Relaxed structures: Ta5NbN6

A uniaxial stress strained Ta5NbN6 along [11-20]. Positive strain is tensile. The atoms and the rest of the lattice relaxed, so that the only stress is the imposed one.

Ta5NbN6 (P-6), relaxed in LAK (VASP):
{"group": "P-6", "cell": {"a": 5.257, "c": 5.9}, "sites": [["N", "6l", 0.0585, 0.3372, 0.247], ["Nb", "1b", 0, 0, 0.5], ["Ta", "1a", 0, 0, 0], ["Ta", "1c", "1/3", "2/3", 0], ["Ta", "1d", "1/3", "2/3", 0.5], ["Ta", "2i", "2/3", "1/3", 0.2468]]}

Ta5NbN6 (P-6), -2.4% uniaxial strain along [11-20], relaxed in PBEsol (VASP):
{"group": "Pm", "cell": {"a": 5.06, "b": 5.816, "c": 5.191, "beta": 119.17}, "sites": [["N", "2c", 0.333, 0.2493, 0.2735], ["N", "2c", 0.7252, 0.2492, 0.0609], ["N", "2c", 0.9373, 0.2493, 0.6655], ["Nb", "1b", 0.0001, 0.5, 0.9989], ["Ta", "1a", 0.0003, 0, 0.9987], ["Ta", "1a", 0.6684, 0, 0.3347], ["Ta", "1b", 0.6681, 0.5, 0.3344], ["Ta", "2c", 0.336, 0.2488, 0.6667]]}

Ta5NbN6 (P-6), -1.2% uniaxial strain along [11-20], relaxed in PBEsol (VASP):
{"group": "Pm", "cell": {"a": 5.122, "b": 5.805, "c": 5.188, "beta": 119.58}, "sites": [["N", "2c", 0.3352, 0.2492, 0.0605], ["N", "2c", 0.7268, 0.2493, 0.6655], ["N", "2c", 0.9402, 0.2492, 0.274], ["Nb", "1b", 0.9994, 0.5, 0.9994], ["Ta", "1a", 0.6665, 0, 0.334], ["Ta", "1a", 0.9992, 0, 0.9993], ["Ta", "1b", 0.6665, 0.5, 0.3339], ["Ta", "2c", 0.332, 0.2488, 0.6667]]}

Ta5NbN6 (P-6), +1.2% uniaxial strain along [11-20], relaxed in PBEsol (VASP):
{"group": "Pm", "cell": {"a": 5.185, "b": 5.784, "c": 5.185, "beta": 119.21}, "sites": [["N", "2c", 0.0589, 0.2492, 0.7244], ["N", "2c", 0.2745, 0.2492, 0.334], ["N", "2c", 0.6647, 0.2492, 0.9398], ["Nb", "1b", 0, 0.5, 0.0005], ["Ta", "1a", 0.0001, 0, 0.0007], ["Ta", "1a", 0.3341, 0, 0.6667], ["Ta", "1b", 0.3339, 0.5, 0.6668], ["Ta", "2c", 0.6678, 0.2488, 0.3345]]}

Ta5NbN6 (P-6), +2.4% uniaxial strain along [11-20], relaxed in PBEsol (VASP):
{"group": "Pm", "cell": {"a": 5.185, "b": 5.774, "c": 5.185, "beta": 118.41}, "sites": [["N", "2c", 0.0579, 0.2491, 0.7233], ["N", "2c", 0.2745, 0.2492, 0.3334], ["N", "2c", 0.664, 0.2491, 0.9397], ["Nb", "1b", 0, 0.5, 0.001], ["Ta", "1a", 0.0001, 0, 0.0014], ["Ta", "1a", 0.3348, 0, 0.6668], ["Ta", "1b", 0.3345, 0.5, 0.6669], ["Ta", "2c", 0.6689, 0.2488, 0.3355]]}

Ta5NbN6 (P-6), +2.4% uniaxial strain along [11-20], relaxed in LAK (VASP):
{"group": "Pm", "cell": {"a": 5.257, "b": 5.88, "c": 5.257, "beta": 118.41}, "sites": [["N", "2c", 0.0587, 0.2469, 0.3386], ["N", "2c", 0.2807, 0.2468, 0.9434], ["N", "2c", 0.6636, 0.2471, 0.721], ["Nb", "1b", 0.9992, 0.5, 0], ["Ta", "1a", 0.3332, 0, 0.6652], ["Ta", "1a", 0.9989, 0, 0], ["Ta", "1b", 0.3332, 0.5, 0.6658], ["Ta", "2c", 0.6647, 0.2469, 0.3314]]}

Ta5NbN6 (P-6), +2.4% uniaxial strain along [11-20], other dimensions held, relaxed in PBEsol (VASP):
{"group": "Pm", "cell": {"a": 5.216, "b": 5.795, "c": 5.216, "beta": 118.82}, "sites": [["N", "2c", 0.0595, 0.2491, 0.3357], ["N", "2c", 0.277, 0.2491, 0.9423], ["N", "2c", 0.6661, 0.2491, 0.7246], ["Nb", "1b", 0.9993, 0.5, 0], ["Ta", "1a", 0.3332, 0, 0.6656], ["Ta", "1a", 0.999, 0, 0.9999], ["Ta", "1b", 0.3332, 0.5, 0.6658], ["Ta", "2c", 0.6651, 0.2487, 0.3317]]}
